Relaxed structures: Au6In

In Au6In, one In atom in 4 was replaced by Ga or Pb. All runs used one cell of 28 atoms, in which the atoms and the lattice relaxed.

Au6In (P4/mmm), relaxed in r2SCAN+SOC:
{"group": "P4/mmm", "cell": {"a": 4.052, "c": 8.17}, "sites": [["Au", "1a", 0, 0, 0], ["Au", "1d", 0.5, 0.5, 0.5], ["Au", "4i", 0, 0.5, 0.2356], ["In", "1b", 0, 0, 0.5]]}

Au6In (P4/mmm), relaxed in HSE06:
{"group": "P4/mmm", "cell": {"a": 4.082, "c": 8.186}, "sites": [["Au", "1a", 0, 0, 0], ["Au", "1d", 0.5, 0.5, 0.5], ["Au", "4i", 0, 0.5, 0.2375], ["In", "1b", 0, 0, 0.5]]}

Au6In (P4/mmm), relaxed in HISS:
{"group": "P4/mmm", "cell": {"a": 4.073, "c": 8.175}, "sites": [["Au", "1a", 0, 0, 0], ["Au", "1d", 0.5, 0.5, 0.5], ["Au", "4i", 0, 0.5, 0.2382], ["In", "1b", 0, 0, 0.5]]}

Ga substituting for In in Au6In (P4/mmm), 1 in 4, relaxed in r2SCAN:
{"group": "I4/mmm", "cell": {"a": 8.056, "c": 16.557}, "sites": [["Au", "4d", 0, 0.5, 0.25], ["Au", "4e", 0, 0, 0.2523], ["Au", "8h", 0.2391, 0.2391, 0], ["Au", "16n", 0, 0.2483, 0.1337], ["Au", "16n", 0, 0.2506, 0.3702], ["Ga", "2a", 0, 0, 0], ["In", "2b", 0, 0, 0.5], ["In", "4c", 0, 0.5, 0]]}

Ga substituting for In in Au6In (P4/mmm), 1 in 4, relaxed in PBEsol:
{"group": "I4/mmm", "cell": {"a": 7.996, "c": 16.347}, "sites": [["Au", "4d", 0, 0.5, 0.25], ["Au", "4e", 0, 0, 0.2517], ["Au", "8h", 0.2412, 0.2412, 0], ["Au", "16n", 0, 0.2483, 0.1328], ["Au", "16n", 0, 0.2505, 0.3697], ["Ga", "2a", 0, 0, 0], ["In", "2b", 0, 0, 0.5], ["In", "4c", 0, 0.5, 0]]}

Ga substituting for In in Au6In (P4/mmm), 1 in 4, relaxed in HSE06:
{"group": "I4/mmm", "cell": {"a": 8.108, "c": 16.441}, "sites": [["Au", "4d", 0, 0.5, 0.25], ["Au", "4e", 0, 0, 0.2519], ["Au", "8h", 0.2411, 0.2411, 0], ["Au", "16n", 0, 0.2481, 0.1321], ["Au", "16n", 0, 0.2506, 0.3707], ["Ga", "2a", 0, 0, 0], ["In", "2b", 0, 0, 0.5], ["In", "4c", 0, 0.5, 0]]}

Ga substituting for In in Au6In (P4/mmm), 1 in 4, relaxed in HISS:
{"group": "I4/mmm", "cell": {"a": 8.098, "c": 16.391}, "sites": [["Au", "4d", 0, 0.5, 0.25], ["Au", "4e", 0, 0, 0.2519], ["Au", "8h", 0.2415, 0.2415, 0], ["Au", "16n", 0, 0.2481, 0.1317], ["Au", "16n", 0, 0.2506, 0.371], ["Ga", "2a", 0, 0, 0], ["In", "2b", 0, 0, 0.5], ["In", "4c", 0, 0.5, 0]]}

Pb substituting for In in Au6In (P4/mmm), 1 in 4, relaxed in r2SCAN:
{"group": "I4/mmm", "cell": {"a": 8.02, "c": 17.161}, "sites": [["Au", "4d", 0, 0.5, 0.25], ["Au", "4e", 0, 0, 0.2523], ["Au", "8h", 0.2446, 0.2446, 0.5], ["Au", "16n", 0, 0.2502, 0.1379], ["Au", "16n", 0, 0.2512, 0.3669], ["In", "2b", 0, 0, 0.5], ["In", "4c", 0, 0.5, 0], ["Pb", "2a", 0, 0, 0]]}

Pb substituting for In in Au6In (P4/mmm), 1 in 4, relaxed in PBEsol:
{"group": "I4/mmm", "cell": {"a": 8.01, "c": 16.66}, "sites": [["Au", "4d", 0, 0.5, 0.25], ["Au", "4e", 0, 0, 0.2513], ["Au", "8h", 0.2454, 0.2454, 0.5], ["Au", "16n", 0, 0.2504, 0.3675], ["Au", "16n", 0, 0.251, 0.1359], ["In", "2b", 0, 0, 0.5], ["In", "4c", 0, 0.5, 0], ["Pb", "2a", 0, 0, 0]]}

Pb substituting for In in Au6In (P4/mmm), 1 in 4, relaxed in r2SCAN+SOC:
{"group": "I4/mmm", "cell": {"a": 7.995, "c": 17.074}, "sites": [["Au", "4d", 0, 0.5, 0.25], ["Au", "4e", 0, 0, 0.2526], ["Au", "8h", 0.2449, 0.2449, 0.5], ["Au", "16n", 0, 0.2501, 0.1382], ["Au", "16n", 0, 0.2514, 0.3671], ["In", "2b", 0, 0, 0.5], ["In", "4c", 0, 0.5, 0], ["Pb", "2a", 0, 0, 0]]}

Pb substituting for In in Au6In (P4/mmm), 1 in 4, relaxed in HSE06:
{"group": "I4/mmm", "cell": {"a": 8.084, "c": 16.921}, "sites": [["Au", "4d", 0, 0.5, 0.25], ["Au", "4e", 0, 0, 0.2516], ["Au", "8h", 0.2452, 0.2452, 0.5], ["Au", "16n", 0, 0.2505, 0.3681], ["Au", "16n", 0, 0.2508, 0.1358], ["In", "2b", 0, 0, 0.5], ["In", "4c", 0, 0.5, 0], ["Pb", "2a", 0, 0, 0]]}

Pb substituting for In in Au6In (P4/mmm), 1 in 4, relaxed in HISS:
{"group": "I4/mmm", "cell": {"a": 8.109, "c": 16.699}, "sites": [["Au", "4d", 0, 0.5, 0.25], ["Au", "4e", 0, 0, 0.2512], ["Au", "8h", 0.2459, 0.2459, 0.5], ["Au", "16n", 0, 0.2501, 0.369], ["Au", "16n", 0, 0.2515, 0.1346], ["In", "2b", 0, 0, 0.5], ["In", "4c", 0, 0.5, 0], ["Pb", "2a", 0, 0, 0]]}
